Relaxed structures: AuSb2

In AuSb2, every Au atom was replaced by Pd or Pt. Each began in the structure of AuSb2, and the atoms and the lattice relaxed within its symmetry.

PdSb2 (Pa-3), relaxed in PBEsol (VASP):
{"group": "Pa-3", "cell": {"a": 6.461}, "sites": [["Pd", "4a", 0, 0, 0], ["Sb", "8c", 0.1277, 0.6277, 0.8723]]}

PdSb2 (Pa-3), relaxed in LDA (SIESTA):
{"group": "Pa-3", "cell": {"a": 6.451}, "sites": [["Pd", "4a", 0, 0, 0], ["Sb", "8c", 0.1277, 0.6277, 0.8723]]}

PtSb2 (Pa-3), relaxed in PBEsol (VASP):
{"group": "Pa-3", "cell": {"a": 6.459}, "sites": [["Pt", "4a", 0, 0, 0], ["Sb", "8c", 0.1258, 0.6258, 0.8742]]}

PtSb2 (Pa-3), relaxed in LDA (SIESTA):
{"group": "Pa-3", "cell": {"a": 6.453}, "sites": [["Pt", "4a", 0, 0, 0], ["Sb", "8c", 0.1257, 0.6257, 0.8743]]}

PdSb2 (Pa-3), held on the lattice of AuSb2, relaxed in PBEsol (VASP):
{"group": "Pa-3", "cell": {"a": 6.671}, "sites": [["Pd", "4a", 0, 0, 0], ["Sb", "8c", 0.1266, 0.6266, 0.8734]]}

PdSb2 (Pa-3), held on the lattice of AuSb2, relaxed in PBE (GPAW):
{"group": "Pa-3", "cell": {"a": 6.784}, "sites": [["Pd", "4a", 0, 0, 0], ["Sb", "8c", 0.1253, 0.6253, 0.8747]]}

PdSb2 (Pa-3), held on the lattice of AuSb2, relaxed in LDA (SIESTA):
{"group": "Pa-3", "cell": {"a": 6.677}, "sites": [["Pd", "4a", 0, 0, 0], ["Sb", "8c", 0.1265, 0.6265, 0.8735]]}
